Relaxed structures: NaLiIn2Se4

In NaLiIn2Se4, every Na atom was replaced by K or Ag. Each began in the structure of NaLiIn2Se4, and the atoms and the lattice relaxed within its symmetry.

KLiIn2Se4 (I-4), relaxed in PBEsol (doubtful: two programs disagree under PBEsol):
{"group": "I-4", "cell": {"a": 6.935, "c": 9.636}, "sites": [["In", "2b", 0, 0, 0.5], ["In", "2c", 0, 0.5, 0.25], ["K", "2a", 0, 0, 0], ["Li", "2d", 0, 0.5, 0.75], ["Se", "8g", 0.2118, 0.221, 0.3492]]}

AgLiIn2Se4 (I-4), relaxed in r2SCAN:
{"group": "I-4", "cell": {"a": 6.079, "c": 11.78}, "sites": [["Ag", "2a", 0, 0, 0], ["In", "2b", 0, 0, 0.5], ["In", "2c", 0, 0.5, 0.25], ["Li", "2d", 0, 0.5, 0.75], ["Se", "8g", 0.243, 0.7509, 0.6285]]}

AgLiIn2Se4 (I-4), held on the lattice of NaLiIn2Se4, relaxed in r2SCAN:
{"group": "I-4", "cell": {"a": 6.316, "c": 11.471}, "sites": [["Ag", "2a", 0, 0, 0], ["In", "2b", 0, 0, 0.5], ["In", "2c", 0, 0.5, 0.25], ["Li", "2d", 0, 0.5, 0.75], ["Se", "8g", 0.2421, 0.2462, 0.3726]]}

AgLiIn2Se4 (I-4), held on the lattice of NaLiIn2Se4, relaxed in PBEsol:
{"group": "I-4", "cell": {"a": 6.3, "c": 11.359}, "sites": [["Ag", "2a", 0, 0, 0], ["In", "2b", 0, 0, 0.5], ["In", "2c", 0, 0.5, 0.25], ["Li", "2d", 0, 0.5, 0.75], ["Se", "8g", 0.2459, 0.2489, 0.3738]]}
